Relaxed structures: GaPO4

Biaxial strain was applied to GaPO4 in the (0001) plane. Positive strain is tensile. The atoms and the rest of the lattice relaxed, so that the only stress is the imposed one.

GaPO4 (P3121), relaxed in PBE (VASP):
{"group": "P3_121", "cell": {"a": 5.01, "c": 11.256}, "sites": [["Ga", "3a", 0, 0.4606, "2/3"], ["O", "6c", 0.0965, 0.6884, 0.2726], ["O", "6c", 0.1451, 0.7331, 0.7928], ["P", "3b", 0, 0.4618, "1/6"]]}

GaPO4 (P3121), -2% biaxial strain in the (0001) plane, relaxed in PBE (VASP):
{"group": "P3_121", "cell": {"a": 4.91, "c": 11.368}, "sites": [["Ga", "3a", 0, 0.459, "2/3"], ["O", "6c", 0.0883, 0.6822, 0.2731], ["O", "6c", 0.1333, 0.7254, 0.7951], ["P", "3b", 0, 0.4573, "1/6"]]}

GaPO4 (P3121), -1% biaxial strain in the (0001) plane, relaxed in PBE (VASP):
{"group": "P3_121", "cell": {"a": 4.96, "c": 11.313}, "sites": [["Ga", "3a", 0, 0.4597, "2/3"], ["O", "6c", 0.0924, 0.6853, 0.2729], ["O", "6c", 0.1393, 0.7292, 0.794], ["P", "3b", 0, 0.4596, "1/6"]]}

GaPO4 (P3121), +1% biaxial strain in the (0001) plane, relaxed in PBE (VASP):
{"group": "P3_121", "cell": {"a": 5.06, "c": 11.199}, "sites": [["Ga", "3a", 0, 0.4617, "2/3"], ["O", "6c", 0.1008, 0.6917, 0.2722], ["O", "6c", 0.1511, 0.7371, 0.7914], ["P", "3b", 0, 0.4642, "1/6"]]}

GaPO4 (P3121), +2% biaxial strain in the (0001) plane, relaxed in PBE (VASP):
{"group": "P3_121", "cell": {"a": 5.11, "c": 11.14}, "sites": [["Ga", "3a", 0, 0.4627, "2/3"], ["O", "6c", 0.1049, 0.6951, 0.2718], ["O", "6c", 0.157, 0.7413, 0.7899], ["P", "3b", 0, 0.4666, "1/6"]]}

GaPO4 (P3121), +2% biaxial strain in the (0001) plane, other dimensions held, relaxed in PBE (VASP):
{"group": "P3_121", "cell": {"a": 5.11, "c": 11.256}, "sites": [["Ga", "3a", 0, 0.4648, "2/3"], ["O", "6c", 0.108, 0.6977, 0.2703], ["O", "6c", 0.159, 0.7426, 0.789], ["P", "3b", 0, 0.468, "1/6"]]}
